Relaxed structures: CoAu2Cu

Hydrostatic pressure was applied to CoAu2Cu. The atoms and the lattice relaxed at each pressure.

CoAu2Cu (C2/m), spin-polarized, unstable to distortion according to a learned potential, relaxed in PBEsol (VASP):
{"group": "C2/m", "cell": {"a": 8.649, "b": 2.74, "c": 4.903, "beta": 99.92}, "sites": [["Au", "4i", 0.2483, 0, 0.2482], ["Co", "2b", 0, 0.5, 0], ["Cu", "2c", 0, 0, 0.5]]}

CoAu2Cu (C2/m), at 3 GPa, spin-polarized, relaxed in PBEsol (VASP):
{"group": "C2/m", "cell": {"a": 8.607, "b": 2.727, "c": 4.87, "beta": 99.95}, "sites": [["Au", "4i", 0.2485, 0, 0.2483], ["Co", "2b", 0, 0.5, 0], ["Cu", "2c", 0, 0, 0.5]]}

CoAu2Cu (C2/m), at 6 GPa, spin-polarized, relaxed in PBEsol (VASP):
{"group": "C2/m", "cell": {"a": 8.567, "b": 2.715, "c": 4.841, "beta": 99.97}, "sites": [["Au", "4i", 0.2486, 0, 0.2484], ["Co", "2b", 0, 0.5, 0], ["Cu", "2c", 0, 0, 0.5]]}

CoAu2Cu (C2/m), at 12 GPa, spin-polarized, relaxed in PBEsol (VASP):
{"group": "C2/m", "cell": {"a": 8.494, "b": 2.693, "c": 4.79, "beta": 100.01}, "sites": [["Au", "4i", 0.2487, 0, 0.2485], ["Co", "2b", 0, 0.5, 0], ["Cu", "2c", 0, 0, 0.5]]}
